Relaxed structures: GdFe2

One point defect at a time was put into GdFe2: Gd vacancy; Fe-on-Gd antisite; C interstitial. The perfect cell has 24 atoms. Its lattice was held, and the atoms relaxed.

GdFe2 (Fd-3m), spin-polarized, relaxed in PBEsol:
{"group": "Fd-3m", "origin": 2, "cell": {"a": 7.117}, "sites": [["Fe", "16c", 0, 0, 0], ["Gd", "8b", 0.125, 0.125, 0.625]]}

A neutral Gd vacancy in GdFe2 (Fd-3m), 24-atom cell, spin-polarized, relaxed in PBEsol:
{"group": "P-43m", "cell": {"a": 7.117}, "sites": [["Fe", "4e", 0.122, 0.122, 0.878], ["Fe", "12i", 0.1132, 0.367, 0.633], ["Gd", "3d", 0, 0, 0.5], ["Gd", "4e", 0.2902, 0.2902, 0.2902]]}

A neutral Fe-on-Gd antisite in GdFe2 (Fd-3m), 24-atom cell, spin-polarized, relaxed in PBEsol:
{"group": "P-43m", "cell": {"a": 7.117}, "sites": [["Fe", "1b", 0.5, 0.5, 0.5], ["Fe", "4e", 0.1258, 0.1258, 0.8742], ["Fe", "12i", 0.1325, 0.3783, 0.6217], ["Gd", "3d", 0, 0, 0.5], ["Gd", "4e", 0.2561, 0.2561, 0.2561]]}

A neutral C interstitial in GdFe2 (Fd-3m), 24-atom cell, spin-polarized, relaxed in PBEsol:
25
Lattice="0 0 7.1172 7.1172 0 0 0 7.1172 0" pbc="T T T"
Fe 0.931 0.931 0.864
Fe 2.675 2.675 0.877
Fe 4.484 4.484 0.877
Fe 6.227 6.227 0.864
Gd 5.367 1.792 1.729
Gd 1.792 5.367 1.729
Fe 2.701 0.926 2.62
Fe 0.926 2.701 2.62
Fe 6.232 4.457 2.62
Fe 4.457 6.232 2.62
Gd 0.021 0.021 3.502
Gd 3.579 3.579 3.552
Fe 4.499 0.833 4.34
Fe 6.325 2.66 4.341
Fe 0.833 4.499 4.34
Fe 2.66 6.325 4.341
Gd 1.87 1.87 5.309
Gd 5.289 5.289 5.309
Fe 4.779 2.38 6.079
Fe 2.38 4.779 6.079
Fe 6.351 0.808 6.197
Fe 0.808 6.351 6.197
C 3.579 3.579 6.542
Gd 3.579 0.021 7.082
Gd 0.021 3.579 7.082
